Relaxed structures: CaCN2

One point defect at a time was put into CaCN2: N-on-C antisite; O interstitial. The perfect cell has 32 atoms. Its lattice was held, and the atoms relaxed.

A neutral O interstitial in CaCN2 (R-3m), 32-atom cell, relaxed in PBE (Quantum ESPRESSO):
33
Lattice="-3.7164 6.437 0 -3.7164 -6.437 0 3.7164 -2.1457 9.9048" pbc="T T T"
O -3.757 4.392 0.578
N -3.761 -2.192 1.219
N -5.701 0.953 1.189
N -1.825 0.951 1.191
N -3.763 3.402 1.632
C -1.945 -5.417 2.419
C -1.884 1.019 2.421
C -3.773 -2.133 2.453
C -0.06 -2.47 2.761
N -1.901 -5.342 3.657
N -3.784 -2.076 3.69
N -1.948 1.094 3.658
N -0.072 -2.017 3.874
Ca -0.066 2.176 4.868
Ca -1.885 -7.441 4.986
Ca -0.067 -4.324 4.977
Ca -1.967 -1.003 4.989
N -1.93 -3.198 6.097
N -1.922 3.24 6.096
N -3.786 0.048 6.169
N -0.067 0.072 6.155
C -1.873 -3.213 7.337
C 1.76 -3.212 7.337
C -0.057 -6.39 7.404
C -0.056 -0.015 7.391
N -0.044 -6.399 8.632
N -1.823 -3.225 8.566
N 1.732 -3.224 8.567
N -0.045 -0.104 8.621
Ca -3.763 -2.121 9.727
Ca -0.047 -2.184 9.9
Ca -1.895 1.039 9.862
Ca 1.805 1.036 9.863
